Relaxed structures: W2TiMoSe8

Hydrostatic pressure was applied to W2TiMoSe8. The atoms and the lattice relaxed at each pressure.

W2TiMoSe8 (Pmm2), at 0.5 GPa, relaxed in r2SCAN+D3(BJ) (VASP):
{"group": "Pmm2", "cell": {"a": 3.323, "b": 12.793, "c": 5.803}, "sites": [["Mo", "1c", 0.5, 0, 0.1684], ["Se", "2g", 0, 0.1289, 0.3345], ["Se", "2g", 0, 0.3683, 0.6675], ["Se", "2h", 0.5, 0.1284, 0.8341], ["Se", "2h", 0.5, 0.3744, 0.1673], ["Ti", "1d", 0.5, 0.5, 0.8144], ["W", "1a", 0, 0, 0.6658], ["W", "1b", 0, 0.5, 0.3443]]}

W2TiMoSe8 (Pmm2), at 0.5 GPa, relaxed in PBE+D3(BJ) (VASP):
{"group": "Pmm2", "cell": {"a": 3.299, "b": 12.535, "c": 5.757}, "sites": [["Mo", "1c", 0.5, 0, 0.1677], ["Se", "2g", 0, 0.1331, 0.3336], ["Se", "2g", 0, 0.3644, 0.6685], ["Se", "2h", 0.5, 0.1327, 0.8342], ["Se", "2h", 0.5, 0.37, 0.1667], ["Ti", "1d", 0.5, 0.5, 0.818], ["W", "1a", 0, 0, 0.6655], ["W", "1b", 0, 0.5, 0.3428]]}

W2TiMoSe8 (Pmm2), at 0.5 GPa, relaxed in rev-vdW-DF2 (CP2K):
{"group": "Pmm2", "cell": {"a": 3.342, "b": 12.948, "c": 5.828}, "sites": [["Mo", "1c", 0.5, 0, 0.1685], ["Se", "2g", 0, 0.1295, 0.3349], ["Se", "2g", 0, 0.3686, 0.6673], ["Se", "2h", 0.5, 0.1288, 0.8334], ["Se", "2h", 0.5, 0.3738, 0.1674], ["Ti", "1d", 0.5, 0.5, 0.818], ["W", "1a", 0, 0, 0.6654], ["W", "1b", 0, 0.5, 0.3424]]}

W2TiMoSe8 (Pmm2), at 1 GPa, relaxed in r2SCAN+D3(BJ) (VASP):
{"group": "Pmm2", "cell": {"a": 3.318, "b": 12.706, "c": 5.793}, "sites": [["Mo", "1c", 0.5, 0, 0.1682], ["Se", "2g", 0, 0.1298, 0.3344], ["Se", "2g", 0, 0.3674, 0.6677], ["Se", "2h", 0.5, 0.1293, 0.8341], ["Se", "2h", 0.5, 0.3735, 0.1673], ["Ti", "1d", 0.5, 0.5, 0.8147], ["W", "1a", 0, 0, 0.6657], ["W", "1b", 0, 0.5, 0.3444]]}

W2TiMoSe8 (Pmm2), at 1 GPa, relaxed in PBE+D3(BJ) (VASP):
{"group": "Pmm2", "cell": {"a": 3.293, "b": 12.466, "c": 5.747}, "sites": [["Mo", "1c", 0.5, 0, 0.1678], ["Se", "2g", 0, 0.1339, 0.3336], ["Se", "2g", 0, 0.3637, 0.6685], ["Se", "2h", 0.5, 0.1335, 0.8343], ["Se", "2h", 0.5, 0.3693, 0.1665], ["Ti", "1d", 0.5, 0.5, 0.8179], ["W", "1a", 0, 0, 0.6656], ["W", "1b", 0, 0.5, 0.3427]]}

W2TiMoSe8 (Pmm2), at 1 GPa, relaxed in rev-vdW-DF2 (CP2K):
{"group": "Pmm2", "cell": {"a": 3.335, "b": 12.851, "c": 5.816}, "sites": [["Mo", "1c", 0.5, 0, 0.1686], ["Se", "2g", 0, 0.1306, 0.335], ["Se", "2g", 0, 0.3677, 0.6673], ["Se", "2h", 0.5, 0.1298, 0.8336], ["Se", "2h", 0.5, 0.3728, 0.1671], ["Ti", "1d", 0.5, 0.5, 0.8179], ["W", "1a", 0, 0, 0.6655], ["W", "1b", 0, 0.5, 0.3421]]}

W2TiMoSe8 (Pmm2), at 1.5 GPa, relaxed in r2SCAN+D3(BJ) (VASP):
{"group": "Pmm2", "cell": {"a": 3.312, "b": 12.631, "c": 5.784}, "sites": [["Mo", "1c", 0.5, 0, 0.1682], ["Se", "2g", 0, 0.1306, 0.3343], ["Se", "2g", 0, 0.3666, 0.6679], ["Se", "2h", 0.5, 0.1301, 0.8341], ["Se", "2h", 0.5, 0.3727, 0.1672], ["Ti", "1d", 0.5, 0.5, 0.8148], ["W", "1a", 0, 0, 0.6657], ["W", "1b", 0, 0.5, 0.3444]]}

W2TiMoSe8 (Pmm2), at 1.5 GPa, relaxed in PBE+D3(BJ) (VASP):
{"group": "Pmm2", "cell": {"a": 3.287, "b": 12.403, "c": 5.737}, "sites": [["Mo", "1c", 0.5, 0, 0.1678], ["Se", "2g", 0, 0.1347, 0.3336], ["Se", "2g", 0, 0.363, 0.6686], ["Se", "2h", 0.5, 0.1342, 0.8343], ["Se", "2h", 0.5, 0.3687, 0.1664], ["Ti", "1d", 0.5, 0.5, 0.818], ["W", "1a", 0, 0, 0.6656], ["W", "1b", 0, 0.5, 0.3428]]}

W2TiMoSe8 (Pmm2), at 1.5 GPa, relaxed in rev-vdW-DF2 (CP2K):
{"group": "Pmm2", "cell": {"a": 3.329, "b": 12.77, "c": 5.805}, "sites": [["Mo", "1c", 0.5, 0, 0.1686], ["Se", "2g", 0, 0.1314, 0.3349], ["Se", "2g", 0, 0.3668, 0.6674], ["Se", "2h", 0.5, 0.1306, 0.8336], ["Se", "2h", 0.5, 0.372, 0.167], ["Ti", "1d", 0.5, 0.5, 0.818], ["W", "1a", 0, 0, 0.6655], ["W", "1b", 0, 0.5, 0.3421]]}
